Tetragonal CaPt2P2 from first principles

This crystal was built from CaPd2P2 (I4/mmm) by replacing Pd by Pt.

The geometry is from r2SCAN (our DFT code, 500 eV cutoff) under symmetry constraints. Values from the machine-learned potential PET-OMat-S and LDA (GPAW) follow a separate relaxation.

Computing times, on virtual CPUs of a shared Intel Xeon (Granite Rapids) server
Method | k-points | One run
r2SCAN (our DFT code) | 10×10×10 | 69 s on 1 CPU
r2SCAN (VASP) | 10×10×10 | not given
LDA (GPAW) | 10×10×10 | not given
r2SCAN (our DFT code, second run) | 10×10×10 | 64 s on 1 CPU
PET-OMat-S | n/a | under 1 s on 1 CPU
One run is the wall time to compute the 5-atom cell from scratch, at fixed geometry with those k-points, plus any analysis of its bands, orbitals and charges, which differs between methods.

A machine-learned potential finds that this structure, once disturbed, distorts and gains at least 60 meV per atom. r2SCAN: This metal's phonons change too much with the k-mesh or smearing to give. The formation energy's elemental references include orthorhombic P. The density of states is a broadened average over interpolated bands, and can be 20% or more from the value at the Fermi level itself.

The crystal is tetragonal (I4/mmm). Its primitive cell in fractional coordinates:
a, b, c = 4.241, 4.241, 5.577 Å; α, β, γ = 112.35°, 112.35°, 90°
P 0.3825 0.3825 0.765
P 0.6175 0.6175 0.235
Ca 0 0 0
Pt 0.75 0.25 0.5
Pt 0.25 0.75 0.5

Property | Method and value
Formation energy (eV/atom) | r2SCAN gives −0.829, PET-OMat-S gives −0.757
Volume per atom (Å³) | r2SCAN gives 16.92, PET-OMat-S gives 17.34, LDA gives 16.30
Density of states at E_F (states/eV per atom) | r2SCAN gives 0.35, LDA gives 0.35

It has no band gap in r2SCAN.

At 0 K, PBEsol in our DFT code finds a vibration that is very soft or unstable.